Crystal record: KCuIn2Se4 (I-42m)

This crystal was built from AgCuIn2Se4 (I-42m) by replacing Ag by K.

How was it computed?
r2SCAN: meta-GGA DFT (VASP), gave the structure
HSE06: hybrid DFT (VASP), at the r2SCAN geometry
PBEsol: plane-wave DFT (VASP), relaxed for itself
MACE-MPA-0: machine-learned potential, relaxed for itself

Computing times, on virtual CPUs of a shared Intel Xeon server
Method | k-points | One run
r2SCAN (VASP) | 6×6×6 | not given
r2SCAN (GPAW) | 6×6×6 | 4.9 min on 6 CPUs
PBEsol (VASP) | 6×6×6 | not given
MS2 (VASP) | 6×6×6 | not given
HSE06 (VASP) | 3×3×3 | not given
HSEsol (VASP) | 3×3×3 | not given
MACE-MPA-0 | n/a | under 1 s on 1 CPU
One run is the wall time to compute the 8-atom cell from scratch, at fixed geometry with those k-points, plus any analysis of its bands, orbitals and charges, which differs between methods.

Where are the atoms?
The crystal is tetragonal (I-42m). Its primitive cell in fractional coordinates:
a, b, c = 7.637, 7.637, 7.637 Å; α, β, γ = 132.7°, 132.7°, 69.12°
Cu 0.5 0.5 0
Se 0.1589 0.5753 0
Se 0.4247 0.4247 0.5836
Se 0.5753 0.1589 0
Se 0.8411 0.8411 0.4164
K 0 0 0
In 0.25 0.75 0.5
In 0.75 0.25 0.5

K has 4 Se at 3.03 Å; In has 4 Se at 2.64 Å; Cu has 4 Se at 2.46 Å.

What does the calculation predict?
Band gap (eV): r2SCAN gives 0.15, HSE06 gives 0.78, PBEsol gives 0.00
Formation energy (eV/atom): r2SCAN gives −0.692, PBEsol gives −0.512, MACE-MPA-0 gives −0.568
Volume per atom (Å³): r2SCAN gives 29.51, PBEsol gives 29.03, MACE-MPA-0 gives 30.62
Bulk modulus (GPa): MACE-MPA-0 gives 37

The r2SCAN gap is so narrow that the bands may be crossed or inverted.

What is known of its stability?
At 0 K, MACE-MPA-0 finds no imaginary vibration in a supercell of 64 atoms.